Crystal record: In2GaAlO4 (P-31m)

In2GaAlO4 was built from Cu2GaAlO4 (P-3m1; itself made from CuGaO2 by substitution) by replacing Cu by In, then rearranging the Al and Ga atoms into a pattern of space group P-31m.

Quantum ESPRESSO relaxed the cell in PBE, with GBRV 1.5 ultrasoft PBE pseudopotentials, cutoffs of 50 Ry for the orbitals and 400 Ry for the density, and Gaussian smearing of 0.1 eV. A copy was also relaxed with the machine-learned potential MACE-MPA-0.

Computing times, on virtual CPUs of a shared server
Method | k-points | One run
PBE (Quantum ESPRESSO) | 7×7×2 | 3.7 min on 16 CPUs
MACE-MPA-0 | n/a | under 1 s on 1 CPU
One run is the wall time to compute the 24-atom cell from scratch, at fixed geometry with those k-points, plus any analysis of its bands, orbitals and charges, which differs between methods.

The density of states is a broadened average over interpolated bands, and can be 20% or more from the value at the Fermi level itself. The orbitals' densities at the program's own Fermi level add up to more than the PBE density of states. Two such values in three are over 10% too low, and some by half.

Property | PBE | MACE-MPA-0
Formation energy (eV/atom) | −1.752 | −1.857
Volume per atom (Å³) | 12.67 | 12.93
Bulk modulus (GPa) | n/a | 129
Density of states within 0.4 eV of E_F (states/eV per atom) | 0.04 | n/a

It has no band gap in PBE, and the states at the Fermi level are mainly In s and O p.

At 0 K, MACE-MPA-0 finds no imaginary vibration at the zone centre.

data_In2GaAlO4
_symmetry_space_group_name_H-M 'P-31m'
_symmetry_Int_Tables_number 162
_cell_length_a 5.171
_cell_length_b 5.171
_cell_length_c 13.129
_cell_angle_alpha 90
_cell_angle_beta 90
_cell_angle_gamma 120
loop_
_atom_site_label
_atom_site_fract_x
_atom_site_fract_y
_atom_site_fract_z
O1 0 0.3443 0.4252
O2 0 0.3222 0.0769
Al1 0.3333 0.6667 0.5
Ga1 0 0 0.5
In1 0 0.3333 0.251
Ga2 0.3333 0.6667 0
Al2 0 0 0